Cubic Pd4Al3In5 from first principles

This crystal was modelled from PdAl2 (Fm-3m) by replacing 62.5% of the Al by In in an ordered pattern.

Method
We optimised the atoms and lattice with plane-wave r2SCAN in VASP, keeping the symmetry. For comparison we relaxed it with PBEsol (VASP).

Computing times, on virtual CPUs of a shared AMD EPYC server
Method | k-points | One run
r2SCAN (VASP) | 6×6×6 | 5.1 min on 2 CPUs
PBEsol (VASP) | 6×6×6 | 3.2 min on 1 CPU
TPSS (VASP) | 6×6×6 | 4.7 min on 2 CPUs
TM (VASP) | 6×6×6 | 87 s on 12 CPUs
HSE06 (VASP) | 6×6×6 | 34 min on 16 CPUs
HSE03 (VASP) | 6×6×6 | 37 min on 16 CPUs
One run is the wall time to compute the 12-atom cell from scratch, at fixed geometry with those k-points, plus any analysis of its bands, orbitals and charges, which differs between methods. HSE06 (VASP) takes its exact exchange from every second k-point along each axis. HSE03 (VASP) takes its exact exchange from every second k-point along each axis.

r2SCAN: This metal's shear constants change too much with the k-mesh or smearing to give. The thermal expansion is from quasi-harmonic theory to first order, for the perfect crystal. Against 74 measured crystals, r2SCAN's mean coefficient was typically 10% off, and one time in ten 30% or more. PBEsol's was no worse, at 9% and 21%. The phonons were computed in supercells, with k-meshes of their own and a smearing of 0.3 eV. The learned potential's expansion is only a rough guide: typically 10% off PBEsol's, and at times a third or more. A metal's electrons add a small part, which the learned potential leaves out. The heat capacity is that of harmonic phonons and any free electrons at the static lattice, with the work of expansion. Against 65 measured crystals, the heat capacity in r2SCAN or PBEsol was typically 1.5% off, and one time in ten 5% or more.

Structure
The crystal is cubic (P-43m). Its primitive cell in POSCAR format:
Pd4Al3In5
1.0
0 0 -6.2336
6.2336 0 0
0 -6.2336 0
In Al Pd
5 3 4
Direct
0.75 0.25 0.75
0.75 0.75 0.25
0.25 0.25 0.25
0.25 0.75 0.75
0.25 0.75 0.25
0.25 0.25 0.75
0.75 0.75 0.75
0.75 0.25 0.25
0.9933 0.0067 0.9933
0.9933 0.4933 0.5067
0.5067 0.0067 0.5067
0.5067 0.4933 0.9933

Properties
Formation energy (eV/atom): r2SCAN gives −0.475, PBEsol gives −0.431
Volume per atom (Å³): r2SCAN gives 20.19, PBEsol gives 19.86
Mean linear thermal expansion coefficient at 300 K (10⁻⁶/K): r2SCAN gives 12.5, PBEsol gives 12.3
Heat capacity at constant pressure at 300 K (J/(K·mol of atoms)): r2SCAN gives 24.7, PBEsol gives 24.6

It has no band gap in r2SCAN. It has none in HSE06 or HSE03 either.

Stability
At 0 K, r2SCAN finds no imaginary vibration at the zone centre. Its r2SCAN energy of mixing from PdAl2 and PdIn2 in the Fm-3m structure is +60 meV/atom.